Relaxed structures: La2O3

In La2O3, every La atom was replaced by P, As, Y or Sb. Each began in the structure of La2O3, and the atoms and the lattice relaxed within its symmetry.

La2O3 (P-3m1), relaxed in PBE+D3(BJ)-ATM (our DFT code):
{"group": "P-3m1", "cell": {"a": 3.925, "c": 6.112}, "sites": [["La", "2d", "1/3", "2/3", 0.246], ["O", "1a", 0, 0, 0], ["O", "2d", "1/3", "2/3", 0.646]]}

P2O3 (P-3m1), unstable to distortion according to a learned potential, relaxed in PBEsol (VASP) (doubtful):
{"group": "P-3m1", "cell": {"a": 3.828, "c": 6.649}, "sites": [["O", "1a", 0, 0, 0], ["O", "2d", "1/3", "2/3", 0.3179], ["P", "2d", "1/3", "2/3", 0.098]]}

P2O3 (P-3m1), unstable to distortion according to a learned potential, relaxed in PBE+D3(BJ)-ATM (our DFT code):
{"group": "P-3m1", "cell": {"a": 3.861, "c": 6.427}, "sites": [["O", "1a", 0, 0, 0], ["O", "2d", "1/3", "2/3", 0.3335], ["P", "2d", "1/3", "2/3", 0.1056]]}

P2O3 (P-3m1), unstable to distortion according to a learned potential, relaxed in PW91 (SIESTA):
{"group": "P-3m1", "cell": {"a": 3.901, "c": 6.618}, "sites": [["O", "1a", 0, 0, 0], ["O", "2d", "1/3", "2/3", 0.3407], ["P", "2d", "1/3", "2/3", 0.1161]]}

As2O3 (P-3m1), unstable to distortion according to a learned potential, relaxed in PBEsol (VASP):
{"group": "P-3m1", "cell": {"a": 3.515, "c": 5.346}, "sites": [["As", "2d", "1/3", "2/3", 0.2451], ["O", "1a", 0, 0, 0], ["O", "2d", "1/3", "2/3", 0.6298]]}

As2O3 (P-3m1), unstable to distortion according to a learned potential, relaxed in PBE+D3(BJ)-ATM (our DFT code):
{"group": "P-3m1", "cell": {"a": 3.536, "c": 5.392}, "sites": [["As", "2d", "1/3", "2/3", 0.2467], ["O", "1a", 0, 0, 0], ["O", "2d", "1/3", "2/3", 0.6293]]}

As2O3 (P-3m1), unstable to distortion according to a learned potential, relaxed in PW91 (SIESTA):
{"group": "P-3m1", "cell": {"a": 3.575, "c": 5.499}, "sites": [["As", "2d", "1/3", "2/3", 0.244], ["O", "1a", 0, 0, 0], ["O", "2d", "1/3", "2/3", 0.631]]}

Y2O3 (P-3m1), relaxed in PBE+D3(BJ)-ATM (our DFT code):
{"group": "P-3m1", "cell": {"a": 3.654, "c": 5.842}, "sites": [["O", "1a", 0, 0, 0], ["O", "2d", "1/3", "2/3", 0.6467], ["Y", "2d", "1/3", "2/3", 0.249]]}

Y2O3 (P-3m1), relaxed in PW91 (SIESTA):
{"group": "P-3m1", "cell": {"a": 3.675, "c": 5.891}, "sites": [["O", "1a", 0, 0, 0], ["O", "2d", "1/3", "2/3", 0.6466], ["Y", "2d", "1/3", "2/3", 0.2495]]}

Sb2O3 (P-3m1), unstable to distortion according to a learned potential, relaxed in PBEsol (VASP):
{"group": "P-3m1", "cell": {"a": 3.775, "c": 5.613}, "sites": [["O", "1a", 0, 0, 0], ["O", "2d", "1/3", "2/3", 0.6286], ["Sb", "2d", "1/3", "2/3", 0.2405]]}

Sb2O3 (P-3m1), unstable to distortion according to a learned potential, relaxed in PBE+D3(BJ)-ATM (our DFT code):
{"group": "P-3m1", "cell": {"a": 3.8, "c": 5.682}, "sites": [["O", "1a", 0, 0, 0], ["O", "2d", "1/3", "2/3", 0.6282], ["Sb", "2d", "1/3", "2/3", 0.242]]}

Sb2O3 (P-3m1), unstable to distortion according to a learned potential, relaxed in r2SCAN+D4 (our DFT code):
{"group": "P-3m1", "cell": {"a": 3.799, "c": 5.594}, "sites": [["O", "1a", 0, 0, 0], ["O", "2d", "1/3", "2/3", 0.6265], ["Sb", "2d", "1/3", "2/3", 0.243]]}

Sb2O3 (P-3m1), unstable to distortion according to a learned potential, relaxed in PW91 (SIESTA):
{"group": "P-3m1", "cell": {"a": 3.834, "c": 5.822}, "sites": [["O", "1a", 0, 0, 0], ["O", "2d", "1/3", "2/3", 0.6295], ["Sb", "2d", "1/3", "2/3", 0.2411]]}

Y2O3 (P-3m1), held on the lattice of La2O3, relaxed in PBE+D3(BJ)-ATM (our DFT code):
{"group": "P-3m1", "cell": {"a": 3.925, "c": 6.112}, "sites": [["O", "1a", 0, 0, 0], ["O", "2d", "1/3", "2/3", 0.643], ["Y", "2d", "1/3", "2/3", 0.2612]]}

Y2O3 (P-3m1), held on the lattice of La2O3, relaxed in PW91 (SIESTA):
{"group": "P-3m1", "cell": {"a": 3.955, "c": 6.163}, "sites": [["O", "1a", 0, 0, 0], ["O", "2d", "1/3", "2/3", 0.642], ["Y", "2d", "1/3", "2/3", 0.262]]}
